Relaxed structures: TiAgCuAl

In TiAgCuAl, every Al atom was replaced by Ru or W. Each began in the structure of TiAgCuAl, and the atoms and the lattice relaxed within its symmetry.

TiAgCuAl (P4mm), relaxed in PBEsol:
{"group": "P4mm", "cell": {"a": 2.838, "c": 7.316}, "sites": [["Ag", "1b", 0.5, 0.5, 0.1061], ["Al", "1b", 0.5, 0.5, 0.6472], ["Cu", "1a", 0, 0, 0.8585], ["Ti", "1a", 0, 0, 0.3882]]}

TiAgCuRu (P4mm), relaxed in PBEsol:
{"group": "P4mm", "cell": {"a": 3.15, "c": 5.755}, "sites": [["Ag", "1b", 0.5, 0.5, 0.1073], ["Cu", "1a", 0, 0, 0.8706], ["Ru", "1b", 0.5, 0.5, 0.6165], ["Ti", "1a", 0, 0, 0.4055]]}

TiAgCuRu (P4mm), relaxed in r2SCAN:
{"group": "P4mm", "cell": {"a": 3.167, "c": 5.816}, "sites": [["Ag", "1b", 0.5, 0.5, 0.1064], ["Cu", "1a", 0, 0, 0.8704], ["Ru", "1b", 0.5, 0.5, 0.616], ["Ti", "1a", 0, 0, 0.4072]]}

TiAgCuW (P4mm), spin-polarized, unstable to distortion according to a learned potential, relaxed in PBEsol:
{"group": "P4mm", "cell": {"a": 2.7, "c": 8.176}, "sites": [["Ag", "1b", 0.5, 0.5, 0.1092], ["Cu", "1a", 0, 0, 0.8705], ["Ti", "1a", 0, 0, 0.3781], ["W", "1b", 0.5, 0.5, 0.6421]]}

TiAgCuW (P4mm), spin-polarized, unstable to distortion according to a learned potential, relaxed in r2SCAN:
{"group": "P4mm", "cell": {"a": 2.719, "c": 8.269}, "sites": [["Ag", "1b", 0.5, 0.5, 0.1083], ["Cu", "1a", 0, 0, 0.8694], ["Ti", "1a", 0, 0, 0.3791], ["W", "1b", 0.5, 0.5, 0.6431]]}

TiAgCuRu (P4mm), held on the lattice of TiAgCuAl, relaxed in PBEsol:
{"group": "P4mm", "cell": {"a": 2.838, "c": 7.317}, "sites": [["Ag", "1b", 0.5, 0.5, 0.1079], ["Cu", "1a", 0, 0, 0.86], ["Ru", "1b", 0.5, 0.5, 0.62], ["Ti", "1a", 0, 0, 0.4121]]}

TiAgCuRu (P4mm), held on the lattice of TiAgCuAl, relaxed in r2SCAN:
{"group": "P4mm", "cell": {"a": 2.85, "c": 7.401}, "sites": [["Ag", "1b", 0.5, 0.5, 0.107], ["Cu", "1a", 0, 0, 0.858], ["Ru", "1b", 0.5, 0.5, 0.6179], ["Ti", "1a", 0, 0, 0.4171]]}
